Relaxed structures: SnGeSb4Te8

In a sheet of SnGeSb4Te8, a fraction x of the Te atoms was replaced by Se. Every composition used one cell of 14 atoms with 8 of these sites, and the atoms and the in-plane lattice relaxed.

A sheet of SnGeSb4Te8, relaxed in PBEsol (GPAW):
14
Lattice="4.244 0 0 0 7.3726 0 0 0 23.9989" pbc="T T F"
Te 0 0.024 6.595
Te 2.122 3.641 6.552
Sb 0 4.896 8.216
Sb 2.122 1.235 8.274
Te 2.122 6.062 10.191
Te 0 2.535 10.257
Sn 0 0 11.999
Ge 2.122 3.686 11.999
Te 0 4.837 13.742
Te 2.122 1.311 13.808
Sb 2.122 6.138 15.725
Sb 0 2.476 15.783
Te 2.122 3.732 17.447
Te 0 7.348 17.404

A sheet of SnGeSb4Te6Se2, relaxed in PBEsol (GPAW):
14
Lattice="4.1876 0 0 0 7.274 0 0 0 23.9291" pbc="T T F"
Te 0 0.038 6.48
Se 2.094 3.592 6.695
Sb 0 4.796 8.133
Sb 2.094 1.267 8.159
Te 2.094 5.987 10.106
Te 0 2.501 10.206
Sn 0 0 11.965
Ge 2.094 3.637 11.965
Te 0 4.773 13.723
Te 2.094 1.287 13.824
Sb 0 2.478 15.796
Sb 2.094 6.007 15.77
Se 2.094 3.682 17.234
Te 0 7.236 17.449

A sheet of SnGeSb4Te4Se4, relaxed in PBEsol (GPAW):
14
Lattice="4.127 0 0 0 7.1458 0 0 0 23.6549" pbc="T T F"
Te 0 0.053 6.346
Se 2.063 3.61 6.736
Sb 2.063 1.237 8.071
Sb 0 4.819 8.219
Te 0 2.459 10.088
Se 2.063 5.896 10.108
Sn 0 0 11.827
Ge 2.063 3.573 11.827
Se 2.063 1.249 13.547
Te 0 4.687 13.567
Sb 0 2.327 15.435
Sb 2.063 5.909 15.584
Se 2.063 3.536 16.919
Te 0 7.093 17.309

A sheet of SnGeSb4Te2Se6, relaxed in PBEsol (GPAW):
14
Lattice="4.0684 0 0 0 7.0664 0 0 0 23.5177" pbc="T T F"
Se 0 0.042 6.48
Se 2.034 3.548 6.593
Sb 2.034 1.176 7.972
Sb 0 4.777 8.078
Te 0 2.432 9.983
Se 2.034 5.829 10.012
Sn 0 0 11.759
Ge 2.034 3.533 11.759
Se 2.034 1.237 13.506
Te 0 4.635 13.534
Sb 0 2.289 15.439
Sb 2.034 5.891 15.546
Se 2.034 3.519 16.924
Se 0 7.024 17.038

A sheet of SnGeSb4Se8, relaxed in PBEsol (GPAW):
14
Lattice="4.0081 0 0 0 6.9651 0 0 0 23.2435" pbc="T T F"
Se 2.004 3.432 6.522
Se 0 0.028 6.551
Sb 2.004 1.169 8.065
Sb 0 4.616 8.055
Se 2.004 5.721 9.912
Se 0 2.397 9.97
Sn 0 0 11.622
Ge 2.004 3.483 11.622
Se 2.004 1.244 13.331
Se 0 4.568 13.273
Sb 0 2.349 15.188
Sb 2.004 5.796 15.178
Se 2.004 3.533 16.721
Se 0 6.937 16.692
